Relaxed structures: Pd7GaAs2

One point defect at a time was put into Pd7GaAs2: As vacancy; Pd interstitial. The perfect cell has 30 atoms. Its lattice was held, and the atoms relaxed.

A neutral As vacancy in Pd7GaAs2 (I4/mmm), 30-atom cell, relaxed in r2SCAN:
{"group": "Fmm2", "cell": {"a": 5.61, "b": 16.829, "c": 20.174}, "sites": [["As", "4a", 0, 0, 0.1722], ["As", "8c", 0, 0.1596, 0.3304], ["As", "8c", 0, 0.1648, 0.6731], ["Ga", "4a", 0, 0, 0.4951], ["Ga", "8c", 0, 0.1656, 0.9968], ["Pd", "4a", 0, 0, 0.9997], ["Pd", "8b", 0.25, 0.25, 0.099], ["Pd", "8b", 0.25, 0.25, 0.2528], ["Pd", "8b", 0.25, 0.25, 0.4005], ["Pd", "8c", 0, 0.1706, 0.4998], ["Pd", "16e", 0.2442, 0.0816, 0.9035], ["Pd", "16e", 0.2469, 0.0818, 0.7507], ["Pd", "16e", 0.2491, 0.0835, 0.5954]]}

A neutral As vacancy in Pd7GaAs2 (I4/mmm), 30-atom cell, relaxed in PBEsol:
{"group": "Fmm2", "cell": {"a": 5.564, "b": 16.693, "c": 20.064}, "sites": [["As", "4a", 0, 0, 0.1741], ["As", "8c", 0, 0.161, 0.3304], ["As", "8c", 0, 0.1661, 0.6728], ["Ga", "4a", 0, 0, 0.4951], ["Ga", "8c", 0, 0.1649, 0.9971], ["Pd", "4a", 0, 0, 0.9995], ["Pd", "8b", 0.25, 0.25, 0.0959], ["Pd", "8b", 0.25, 0.25, 0.253], ["Pd", "8b", 0.25, 0.25, 0.4027], ["Pd", "8c", 0, 0.1649, 0.4991], ["Pd", "16e", 0.2427, 0.0809, 0.9012], ["Pd", "16e", 0.2454, 0.0819, 0.7516], ["Pd", "16e", 0.2499, 0.0831, 0.5971]]}

A neutral Pd interstitial in Pd7GaAs2 (I4/mmm), 30-atom cell, relaxed in r2SCAN (doubtful: a reported test of magnetic order or of stability may not show what is said of it):
31
Lattice="3.9666 3.9666 0 7.9331 -3.9666 0 1.9833 1.9833 -10.0871" pbc="T T T"
Ga 7.698 -0.106 -10.014
Ga 11.704 -0.132 -10.041
Pd 9.77 1.972 -10.004
Pd 5.612 2.156 -10.032
Ga 7.75 3.913 -10.001
Pd 5.834 5.496 -10.042
Pd 9.691 -0.171 -8.34
Pd 7.728 1.855 -8.265
Pd 5.718 -0.029 -8.216
Pd 11.754 1.798 -8.179
Pd 3.759 1.926 -7.971
Pd 5.823 3.817 -7.804
As 9.816 1.942 -6.738
As 9.609 -2.043 -6.533
As 5.802 1.694 -6.472
Pd 7.53 -0.104 -5.869
Pd 10.751 0.012 -5.689
Pd 7.9 2.715 -5.61
Pd 3.766 1.46 -5.113
Pd 5.491 3.636 -4.921
Pd 9.105 -1.73 -4.097
Pd 6.082 -1.833 -3.986
As 3.857 -0.262 -3.377
As 11.577 0.122 -3.36
As 7.631 0.049 -3.296
Pd 3.691 1.903 -2.218
Pd 1.766 -0.1 -2.001
Pd 9.687 -0.071 -1.812
Pd 5.724 -0.001 -1.723
Pd 7.738 1.967 -1.714
Pd 7.716 -2.102 -1.561

A neutral Pd interstitial in Pd7GaAs2 (I4/mmm), 30-atom cell, relaxed in PBEsol (doubtful: a reported test of magnetic order or of stability may not show what is said of it):
31
Lattice="3.9346 3.9346 0 7.8692 -3.9346 0 1.9673 1.9673 -10.0322" pbc="T T T"
Ga 7.623 -0.105 -9.962
Ga 11.603 -0.133 -9.989
Pd 5.533 2.092 -9.968
Pd 5.801 5.481 -9.981
Pd 9.665 1.954 -9.95
Ga 7.666 3.86 -9.944
Pd 9.61 -0.168 -8.282
Pd 7.64 1.825 -8.221
Pd 5.655 -0.049 -8.134
Pd 11.653 1.789 -8.147
Pd 3.713 1.888 -7.878
Pd 5.745 3.773 -7.766
As 9.74 1.902 -6.7
As 9.502 -2.04 -6.472
As 5.774 1.665 -6.409
Pd 7.593 -0.068 -5.855
Pd 10.702 0.001 -5.68
Pd 7.858 2.772 -5.631
Pd 3.76 1.485 -5.04
Pd 5.466 3.643 -4.9
Pd 6.055 -1.81 -4.012
Pd 9.079 -1.697 -4.034
As 3.823 -0.272 -3.374
As 11.465 0.096 -3.351
As 7.567 0.064 -3.307
Pd 3.65 1.877 -2.171
Pd 1.737 -0.1 -2.013
Pd 9.602 -0.057 -1.788
Pd 5.663 -0.023 -1.728
Pd 7.651 1.939 -1.721
Pd 7.646 -2.074 -1.583
